Relaxed structures: PdNiAs

One point defect at a time was put into PdNiAs: Ni vacancy; Pd vacancy. The perfect cell has 27 atoms. Its lattice was held, and the atoms relaxed.

PdNiAs (P31m), relaxed in PBE (VASP):
{"group": "P31m", "cell": {"a": 6.24, "c": 3.783}, "sites": [["As", "1a", 0, 0, 0.5005], ["As", "2b", "1/3", "2/3", 0.9996], ["Ni", "3c", 0, 0.2498, 0.0003], ["Pd", "3c", 0, 0.5908, 0.4998]]}

A neutral Ni vacancy in PdNiAs (P31m), 27-atom cell, relaxed in PBE (VASP):
26
Lattice="6.24 0 3.783 -3.12 5.404 3.783 -3.12 -5.404 3.783" pbc="T T T"
Pd -1.245 -2.211 1.921
As -0.007 0.012 1.886
Pd 2.538 -0.027 1.921
Pd -1.284 2.224 1.881
Ni -2.355 -4.038 3.772
As -0.001 -3.612 3.799
As 3.128 -1.805 3.799
Ni 0.778 -1.348 3.807
Ni -1.559 -0.006 3.787
Ni 4.674 0.02 3.772
Ni 0.785 1.347 3.787
Ni -2.347 4.066 3.763
Pd 1.833 -3.175 5.701
Pd -1.251 -2.219 5.655
Pd -3.697 -0.025 5.667
As 0.003 -0.005 5.696
Pd 2.547 -0.027 5.655
Pd -1.279 2.215 5.663
Pd 1.87 3.19 5.667
As 0.018 -3.549 7.561
As -3.105 -1.806 7.56
As 3.065 -1.79 7.561
Ni -1.549 -0.008 7.565
Ni 0.781 1.337 7.565
As 3.116 1.786 7.56
As 0.002 -0.004 9.431

A neutral Pd vacancy in PdNiAs (P31m), 27-atom cell, relaxed in PBE (VASP):
26
Lattice="6.24 0 3.783 -3.12 5.404 3.783 -3.12 -5.404 3.783" pbc="T T T"
Pd -1.282 -2.162 1.885
Pd 2.513 0.029 1.885
As -0.093 0.161 1.9
Ni 0.786 -1.361 3.734
As -3.084 1.822 3.748
As -0.036 3.581 3.748
Ni -2.338 -4.061 3.756
As -3.15 -1.829 3.839
Ni -1.562 -0.039 3.81
Ni 4.685 -0.006 3.756
Ni 0.815 1.333 3.81
As 3.159 1.813 3.839
Ni -2.354 4.077 3.857
Pd 1.852 -3.207 5.687
Pd -1.285 -2.26 5.68
Pd -3.696 0.016 5.678
As 0.018 -0.032 5.668
Pd 2.6 -0.017 5.68
Pd -1.254 2.173 5.657
Pd 1.834 3.208 5.678
Ni 0.775 -1.342 7.542
Ni -1.574 -0.024 7.566
Ni 0.808 1.352 7.566
As -3.116 1.8 7.551
As -0.001 3.599 7.551
As 0.015 -0.026 9.448
